BaAl2NbO6 (I-42m)

BaAl2NbO6 was derived from BaAl2HfO6 (I-42m; itself made from LaAlO3 by substitution) by replacing Hf by Nb.

VASP relaxed the cell in r2SCAN, with PBE PAW potentials (O, Al, Nb_sv, Ba_sv_GW), a 520 eV cutoff, Gaussian smearing of 0.1 eV. That geometry also served for LAK (VASP). A copy was also relaxed with PBEsol (Quantum ESPRESSO) and the machine-learned potential MACE-MPA-0.

Computing times, on virtual CPUs of a shared Intel Xeon server
Method | k-points | One run
r2SCAN (VASP) | 8×8×8 | not given
PBEsol (Quantum ESPRESSO) | 8×8×8 | 1.8 min on 4 CPUs
LAK (VASP) | 8×8×8 | not given
MACE-MPA-0 | n/a | under 1 s on 1 CPU
One run is the wall time to compute the 10-atom cell from scratch, at fixed geometry with those k-points, plus any analysis of its bands, orbitals and charges, which differs between methods.

A machine-learned potential finds that this structure, once disturbed, distorts and gains at least 143 meV per atom. The density of states is a broadened average over interpolated bands, and can be 20% or more from the value at the Fermi level itself.

data_BaAl2NbO6
_symmetry_space_group_name_H-M 'I-42m'
_symmetry_Int_Tables_number 121
_cell_length_a 5.246
_cell_length_b 5.246
_cell_length_c 7.681
_cell_angle_alpha 90
_cell_angle_beta 90
_cell_angle_gamma 90
loop_
_atom_site_label
_atom_site_fract_x
_atom_site_fract_y
_atom_site_fract_z
O1 0.3211 0.3211 0.2106
O2 0 0.5 0
Al1 0 0.5 0.25
Ba1 0 0 0
Nb1 0 0 0.5

Property | Method and value
Formation energy (eV/atom) | r2SCAN gives −2.833, PBEsol gives −2.621, MACE-MPA-0 gives −2.679
Volume per atom (Å³) | r2SCAN gives 10.57, PBEsol gives 10.60, MACE-MPA-0 gives 11.08
Density of states at E_F (states/eV per atom) | r2SCAN gives 0.46, PBEsol gives 0.59, LAK gives 0.38

It has no band gap in r2SCAN, and the states at the Fermi level are mainly Nb d.

At 0 K, MACE-MPA-0 finds it unstable, with imaginary vibration at the zone centre (down to 285i cm⁻¹).